Relaxed structures: NaInF4

In NaInF4, every F atom was replaced by H, Cl or Br. Each began in the structure of NaInF4, and the atoms and the lattice relaxed within its symmetry.

NaInF4 (R-3m), relaxed in PBE (VASP):
{"group": "R-3m", "cell": {"a": 3.884, "c": 18.458}, "sites": [["F", "6c", 0, 0, 0.1382], ["F", "6c", 0, 0, 0.3884], ["In", "3b", 0, 0, 0.5], ["Na", "3a", 0, 0, 0]]}

NaInH4 (R-3m), unstable to distortion according to a learned potential, relaxed in PBE (VASP):
{"group": "R-3m", "cell": {"a": 3.871, "c": 16.1}, "sites": [["H", "6c", 0, 0, 0.1472], ["H", "6c", 0, 0, 0.3873], ["In", "3b", 0, 0, 0.5], ["Na", "3a", 0, 0, 0]]}

NaInCl4 (R-3m), unstable to distortion according to a learned potential, relaxed in PBE (VASP):
{"group": "R-3m", "cell": {"a": 4.999, "c": 20.827}, "sites": [["Cl", "6c", 0, 0, 0.1405], ["Cl", "6c", 0, 0, 0.3833], ["In", "3b", 0, 0, 0.5], ["Na", "3a", 0, 0, 0]]}
